Relaxed structures: CuInSeS

In CuInSeS, a fraction x of the Se atoms was replaced by Te. Every composition used one cell of 16 atoms with 4 of these sites, and the atoms and the lattice relaxed.

CuInSeS (P1), relaxed in PBEsol (our DFT code):
16
Lattice="-2.8239 -2.8197 -5.6061 -2.8143 -2.8354 5.6092 -5.6406 5.6574 -0.0125" pbc="T T T"
Cu -5.656 0.081 -5.526
S -7.061 1.447 -4.398
Se -4.11 -1.283 -4.316
In -8.397 0.084 -2.818
In -5.842 2.842 -2.68
Se -4.01 1.435 -1.445
S -7.128 -1.543 -1.337
S -1.516 -1.288 -1.291
Se -4.271 -4.276 -1.169
Cu -2.886 -2.599 -0.11
In -5.517 -0.096 -0.018
Cu -5.752 5.499 0.043
Se -7.185 1.5 1.262
S -4.229 -1.626 1.438
In -2.731 -0.029 2.672
Cu -5.491 -2.936 2.805

CuInSeS (P1), relaxed in vdW-DF2 (VASP):
16
Lattice="-2.9619 -2.9566 -5.8829 -2.9583 -2.9764 5.8911 -5.9368 5.9495 -0.0116" pbc="T T T"
Cu -5.953 0.077 -5.763
S -7.429 1.517 -4.568
Se -4.331 -1.37 -4.521
In -8.833 0.094 -2.939
In -6.111 2.977 -2.821
Se -4.243 1.494 -1.506
S -7.476 -1.581 -1.402
S -1.555 -1.381 -1.391
Se -4.478 -4.475 -1.255
Cu -3.06 -2.653 -0.159
In -5.818 -0.076 -0.004
Cu -6.074 5.764 0.046
Se -7.536 1.575 1.355
S -4.447 -1.654 1.497
In -2.884 -0.013 2.824
Cu -5.736 -3.116 2.924

CuInSeS (P1), relaxed in r2SCAN (our DFT code):
16
Lattice="-2.8461 -2.8425 -5.6519 -2.8356 -2.8547 5.6527 -5.6833 5.6987 -0.0113" pbc="T T T"
Cu -5.697 0.078 -5.568
S -7.112 1.453 -4.403
Se -4.158 -1.308 -4.337
In -8.467 0.085 -2.841
In -5.883 2.865 -2.705
Se -4.069 1.446 -1.453
S -7.172 -1.536 -1.361
S -1.514 -1.311 -1.315
Se -4.302 -4.306 -1.205
Cu -2.91 -2.611 -0.118
In -5.559 -0.099 -0.022
Cu -5.801 5.535 0.05
Se -7.217 1.495 1.288
S -4.263 -1.614 1.444
In -2.756 -0.029 2.694
Cu -5.532 -2.962 2.823

CuInSeS (P1), relaxed in HSE06 (our DFT code):
16
Lattice="-2.8616 -2.8619 -5.691 -2.8452 -2.8631 5.6834 -5.6963 5.7145 -0.0088" pbc="T T T"
Cu -5.722 0.058 -5.592
Se -4.183 -1.342 -4.366
S -7.134 1.442 -4.378
In -8.502 0.073 -2.856
In -5.899 2.859 -2.718
Se -4.112 1.45 -1.458
S -7.171 -1.519 -1.391
S -1.5 -1.34 -1.356
Se -4.329 -4.33 -1.249
Cu -2.92 -2.628 -0.134
In -5.577 -0.089 -0.027
Cu -5.821 5.529 0.051
Se -7.218 1.474 1.321
S -4.279 -1.572 1.444
In -2.758 -0.02 2.7
Cu -5.575 -2.978 2.83

CuInSeS (P1), relaxed in B3LYP+SOC (our DFT code):
16
Lattice="-2.9091 -2.9078 -5.7933 -2.899 -2.9153 5.792 -5.8 5.8151 -0.0088" pbc="T T T"
Cu -5.824 0.049 -5.671
Se -4.261 -1.374 -4.439
S -7.265 1.465 -4.441
In -8.654 0.077 -2.899
In -5.989 2.9 -2.769
Se -4.199 1.466 -1.474
S -7.295 -1.53 -1.411
S -1.511 -1.377 -1.395
Se -4.4 -4.394 -1.288
Cu -2.983 -2.641 -0.151
In -5.687 -0.079 -0.018
Cu -5.938 5.628 0.043
Se -7.339 1.494 1.366
S -4.356 -1.581 1.464
In -2.813 -0.013 2.755
Cu -5.662 -3.046 2.879

Cu4In4TeSe3S4 (P1), relaxed in vdW-DF2 (VASP):
16
Lattice="-2.9885 -2.9825 -5.9391 -2.9834 -3.0099 5.9503 -5.9831 6.0036 -0.0162" pbc="T T T"
Cu -6.003 0.081 -5.799
Se -4.371 -1.388 -4.567
S -7.49 1.531 -4.594
In -8.854 0.126 -2.905
In -6.202 2.953 -2.779
Se -4.259 1.5 -1.518
S -7.515 -1.62 -1.419
S -1.579 -1.368 -1.407
Se -4.535 -4.489 -1.278
Cu -3.131 -2.612 -0.207
In -5.795 -0.149 -0.054
Cu -6.12 5.814 0.05
Te -7.638 1.606 1.327
S -4.482 -1.681 1.518
In -2.911 -0.022 2.826
Cu -5.792 -3.159 2.941

Cu4In4TeSe3S4 (P1), relaxed in r2SCAN (our DFT code):
16
Lattice="-2.878 -2.8639 -5.7017 -2.857 -2.8893 5.704 -5.7301 5.7484 -0.0232" pbc="T T T"
Cu -5.752 0.086 -5.606
Se -4.208 -1.323 -4.375
S -7.178 1.471 -4.428
In -8.484 0.114 -2.802
In -5.974 2.845 -2.665
Se -4.084 1.458 -1.469
S -7.213 -1.581 -1.376
S -1.536 -1.287 -1.329
Se -4.367 -4.321 -1.226
Cu -3.005 -2.559 -0.19
In -5.527 -0.177 -0.085
Cu -5.843 5.579 0.055
Te -7.306 1.521 1.251
S -4.302 -1.645 1.466
In -2.784 -0.047 2.689
Cu -5.59 -3.005 2.835

Cu4In4TeSe3S4 (P1), relaxed in HSE06 (our DFT code):
16
Lattice="-2.8897 -2.8896 -5.7427 -2.8756 -2.8988 5.7402 -5.7347 5.7579 -0.0117" pbc="T T T"
Cu -5.773 0.051 -5.622
Se -4.226 -1.366 -4.399
S -7.189 1.446 -4.386
In -8.522 0.088 -2.817
In -5.98 2.835 -2.675
Se -4.124 1.453 -1.47
S -7.207 -1.569 -1.404
S -1.519 -1.325 -1.365
Se -4.39 -4.353 -1.267
Cu -3.011 -2.587 -0.204
In -5.552 -0.164 -0.081
Cu -5.86 5.565 0.069
Te -7.321 1.503 1.288
S -4.313 -1.606 1.464
In -2.785 -0.039 2.698
Cu -5.632 -3.027 2.847

Cu4In4TeSe3S4 (P1), relaxed in B3LYP+SOC (our DFT code):
16
Lattice="-2.9241 -2.928 -5.8528 -2.9826 -2.9803 5.9086 -5.843 5.845 0.0029" pbc="T T T"
Se -4.277 -1.389 -4.473
S -7.352 1.484 -4.43
In -8.687 0.09 -2.835
In -6.052 2.881 -2.729
S -7.295 -1.559 -1.455
Se -4.212 1.458 -1.472
S -1.538 -1.372 -1.414
Se -4.469 -4.417 -1.29
Cu -3.045 -2.627 -0.181
In -5.677 -0.166 -0.057
Cu -6.017 5.666 0.042
Cu -3.153 2.796 0.355
Te -7.469 1.49 1.377
S -4.387 -1.614 1.502
In -2.834 -0.021 2.774
Cu -5.727 -3.091 2.936

Cu2In2TeSeS2 (P1), relaxed in vdW-DF2 (VASP):
16
Lattice="-3.0074 -3.0074 -5.9877 -3.0095 -3.0328 6.0016 -6.0539 6.077 -0.0116" pbc="T T T"
Cu -6.014 0.152 -5.788
Se -4.41 -1.408 -4.606
S -7.573 1.557 -4.649
In -8.933 0.049 -3.032
In -6.292 3.096 -2.912
Te -4.273 1.54 -1.547
S -7.601 -1.609 -1.427
S -1.59 -1.393 -1.436
Te -10.598 1.512 -1.225
Cu -3.073 -2.593 -0.123
In -5.985 -0.12 0.031
Cu -6.248 5.828 0.071
Se -7.658 1.604 1.387
S -4.52 -1.666 1.517
In -2.981 0.031 2.844
Cu -5.804 -3.228 2.923

Cu2In2TeSeS2 (P1), relaxed in r2SCAN (our DFT code):
16
Lattice="-2.8901 -2.8915 -5.7608 -2.8893 -2.9012 5.7653 -5.7906 5.8038 -0.0052" pbc="T T T"
S -7.247 1.481 -4.486
Se -4.228 -1.344 -4.428
In -8.559 0.035 -2.937
In -6.068 2.971 -2.794
Te -4.109 1.476 -1.49
S -7.296 -1.568 -1.39
S -1.553 -1.323 -1.354
Te -10.159 1.422 -1.182
Cu -2.893 -2.577 -0.05
In -5.736 -0.149 0.024
Cu -5.971 5.574 0.09
Cu -8.63 -2.752 0.154
Se -7.345 1.524 1.33
S -4.332 -1.624 1.467
In -2.853 0.022 2.707
Cu -5.58 -3.067 2.808

Cu2In2TeSeS2 (P1), relaxed in HSE06 (our DFT code):
16
Lattice="-2.9005 -2.903 -5.784 -2.8959 -2.916 5.7882 -5.8096 5.8321 -0.0087" pbc="T T T"
Cu -5.766 0.14 -5.608
S -7.274 1.484 -4.452
Se -4.257 -1.378 -4.448
In -8.6 0.044 -2.933
In -6.071 2.969 -2.803
Te -4.131 1.491 -1.499
S -7.293 -1.538 -1.415
S -1.539 -1.354 -1.407
Te -4.401 -4.408 -1.192
Cu -2.908 -2.585 -0.074
In -5.739 -0.123 0.011
Cu -6.003 5.57 0.086
Se -7.341 1.51 1.353
S -4.348 -1.57 1.464
In -2.853 0.029 2.722
Cu -5.622 -3.08 2.808

Cu2In2TeSeS2 (P1), relaxed in B3LYP+SOC (our DFT code):
16
Lattice="-2.9507 -2.9444 -5.8894 -2.9473 -2.9832 5.9073 -5.9266 5.9561 -0.0211" pbc="T T T"
Cu -5.905 0.117 -5.664
Se -4.339 -1.404 -4.517
S -7.417 1.526 -4.52
In -8.758 0.055 -2.981
In -6.158 3.026 -2.863
Te -4.217 1.519 -1.52
S -7.417 -1.542 -1.444
S -1.537 -1.387 -1.45
Te -4.471 -4.477 -1.229
Cu -3.018 -2.556 -0.141
In -5.849 -0.109 0.016
Cu -6.121 5.71 0.059
Se -7.459 1.525 1.398
S -4.428 -1.58 1.481
In -2.91 0.03 2.78
Cu -5.724 -3.158 2.887

Cu4In4Te3SeS4 (P1), relaxed in vdW-DF2 (VASP):
16
Lattice="-3.0477 -3.044 -6.0319 -3.0407 -3.0626 6.0379 -6.1081 6.1262 -0.0127" pbc="T T T"
Cu -6.15 0.23 -5.871
Te -4.42 -1.401 -4.662
S -7.689 1.583 -4.675
In -9.038 0.135 -2.963
In -6.421 3.053 -2.886
Te -4.324 1.56 -1.546
S -7.689 -1.62 -1.431
S -1.616 -1.433 -1.42
Se -4.598 -4.605 -1.305
Cu -3.179 -2.694 -0.205
In -5.971 -0.199 0.015
Cu -6.219 5.861 -0.029
Te -7.797 1.646 1.36
S -4.536 -1.738 1.525
In -3.018 -0.071 2.938
Cu -5.767 -3.198 3.006

Cu4In4Te3SeS4 (P1), relaxed in r2SCAN (our DFT code):
16
Lattice="-2.9297 -2.9246 -5.7986 -2.9126 -2.9333 5.7945 -5.8453 5.8607 -0.0127" pbc="T T T"
Te -4.251 -1.347 -4.463
S -7.363 1.515 -4.505
In -8.654 0.122 -2.869
In -6.187 2.935 -2.765
Te -4.15 1.508 -1.486
S -7.377 -1.571 -1.394
S -1.565 -1.352 -1.337
Se -10.262 1.431 -1.272
Cu -3.041 -2.641 -0.189
In -5.703 -0.227 -0.002
Cu -5.918 5.631 -0.034
Cu -8.789 -2.699 0.115
Te -7.459 1.557 1.294
S -4.343 -1.699 1.469
In -2.899 -0.094 2.81
Cu -5.555 -3.038 2.9

Cu4In4Te3SeS4 (P1), relaxed in HSE06 (our DFT code):
16
Lattice="-2.9409 -2.9445 -5.8372 -2.9283 -2.9467 5.832 -5.8411 5.8632 -0.0074" pbc="T T T"
Te -4.257 -1.377 -4.492
S -7.372 1.489 -4.458
In -8.684 0.088 -2.885
In -6.18 2.917 -2.769
Te -4.172 1.504 -1.479
S -7.365 -1.57 -1.428
S -1.555 -1.386 -1.371
Se -10.285 1.401 -1.31
Cu -3.051 -2.662 -0.198
In -5.72 -0.218 -0.01
Cu -5.923 5.607 -0.027
Cu -8.816 -2.736 0.135
Te -7.468 1.526 1.33
S -4.365 -1.661 1.474
In -2.887 -0.09 2.8
Cu -5.594 -3.055 2.918

Cu4In4Te3SeS4 (P1), relaxed in B3LYP+SOC (our DFT code):
16
Lattice="-2.9902 -2.995 -5.9463 -2.9912 -3.0078 5.9532 -5.9555 5.9768 -0.0058" pbc="T T T"
Cu -6.009 0.185 -5.779
Te -4.335 -1.408 -4.572
S -7.51 1.512 -4.526
In -8.857 0.098 -2.923
In -6.273 2.972 -2.832
Te -4.266 1.518 -1.503
S -7.507 -1.584 -1.447
S -1.572 -1.427 -1.42
Se -4.521 -4.529 -1.338
Cu -3.09 -2.688 -0.188
In -5.847 -0.212 -0.001
Cu -6.064 5.712 -0.022
Te -7.606 1.554 1.374
S -4.452 -1.67 1.495
In -2.948 -0.079 2.867
Cu -5.692 -3.119 2.977

CuInTeS (P1), relaxed in vdW-DF2 (VASP):
16
Lattice="-3.0705 -3.0637 -6.091 -3.0699 -3.087 6.1024 -6.1589 6.1692 -0.0118" pbc="T T T"
Te -4.477 -1.411 -4.701
S -7.723 1.58 -4.728
In -9.034 0.083 -3.044
In -6.473 3.082 -2.916
Te -4.372 1.573 -1.563
S -7.745 -1.644 -1.454
S -1.627 -1.431 -1.443
Te -10.795 1.516 -1.265
Cu -3.159 -2.623 -0.143
In -6.033 -0.204 -0.012
Cu -6.307 5.848 0.024
Cu -9.264 -2.868 0.151
Te -7.834 1.643 1.382
S -4.603 -1.723 1.54
In -3.105 -0.033 2.925
Cu -5.843 -3.218 3.048

CuInTeS (P1), relaxed in r2SCAN (our DFT code):
16
Lattice="-2.9511 -2.9418 -5.8628 -2.9402 -2.9586 5.8658 -5.8874 5.8965 -0.0138" pbc="T T T"
S -7.382 1.511 -4.563
Te -4.302 -1.355 -4.512
In -8.639 0.073 -2.95
In -6.229 2.962 -2.803
Te -4.197 1.513 -1.507
S -7.431 -1.598 -1.413
S -1.579 -1.354 -1.367
Te -10.339 1.427 -1.225
Cu -3.009 -2.576 -0.107
In -5.766 -0.234 -0.03
Cu -6.009 5.597 0.028
Cu -8.85 -2.735 0.091
Te -7.491 1.557 1.322
S -4.416 -1.685 1.488
In -2.984 -0.056 2.797
Cu -5.618 -3.061 2.936

CuInTeS (P1), relaxed in HSE06 (our DFT code):
16
Lattice="-2.9566 -2.957 -5.8877 -2.9554 -2.9688 5.893 -5.8968 5.9107 -0.0065" pbc="T T T"
Te -4.309 -1.385 -4.54
S -7.397 1.496 -4.507
In -8.681 0.063 -2.941
In -6.227 2.952 -2.803
Te -4.223 1.516 -1.506
S -7.418 -1.578 -1.437
S -1.564 -1.392 -1.41
Te -10.38 1.415 -1.234
Cu -3.018 -2.591 -0.118
In -5.78 -0.208 -0.029
Cu -6.027 5.576 0.035
Cu -8.881 -2.761 0.116
Te -7.503 1.54 1.354
S -4.432 -1.633 1.489
In -2.972 -0.042 2.799
Cu -5.66 -3.077 2.941

CuInTeS (P1), relaxed in B3LYP+SOC (our DFT code):
16
Lattice="-3.0084 -3.0067 -6.0003 -3.0232 -3.0308 6.0199 -6.0165 6.0225 -0.0047" pbc="T T T"
Cu -6.099 0.153 -5.807
Te -4.385 -1.412 -4.62
S -7.555 1.53 -4.57
In -8.86 0.068 -2.983
In -6.321 3.005 -2.862
S -7.551 -1.588 -1.471
S -1.576 -1.435 -1.451
Te -4.314 1.535 -1.527
Te -4.565 -4.566 -1.267
Cu -3.076 -2.619 -0.128
In -5.903 -0.201 -0.024
Cu -6.163 5.708 0.011
Te -7.644 1.559 1.401
S -4.515 -1.64 1.508
In -3.029 -0.028 2.857
Cu -5.774 -3.156 3.019
